Hexagonal Ti4InAlO2 from first principles

This crystal was modelled from Ti4InAlN2 (P-6m2; itself made from Ti2AlN by substitution) by replacing N by O.

Structure relaxed by PBE in the program VASP. Relaxed separately: the machine-learned potential MACE-MPA-0.

Computing times, on virtual CPUs of a shared server
Method | k-points | One run
PBE (VASP) | 13×13×3 | 4 min on 1 CPU
MACE-MPA-0 | n/a | under 1 s on 1 CPU
One run is the wall time to compute the 8-atom cell from scratch, at fixed geometry with those k-points, plus any analysis of its bands, orbitals and charges, which differs between methods.

The density of states is a broadened average over interpolated bands, and can be 20% or more from the value at the Fermi level itself.

Formation energy (eV/atom): PBE gives −1.379, MACE-MPA-0 gives −1.441
Volume per atom (Å³): PBE gives 13.80, MACE-MPA-0 gives 13.63
Bulk modulus (GPa): MACE-MPA-0 gives 156
Density of states at E_F (states/eV per atom): PBE gives 0.66

It has no band gap in PBE, and the states at the Fermi level are mainly Ti d.

At 0 K, MACE-MPA-0 finds no imaginary vibration in a supercell of 32 atoms.

The crystal is hexagonal (P-6m2). Its primitive cell in extended XYZ format, in Å:
8
Lattice="2.9934 0 0 -1.4967 2.5924 0 0 0 14.2263" pbc="T T T"
O 1.497 0.864 10.774
O 1.497 0.864 3.453
Al 0 1.728 0
Ti 0 0 12.036
Ti 0 1.728 4.713
Ti 0 1.728 9.513
Ti 0 0 2.19
In 0 0 7.113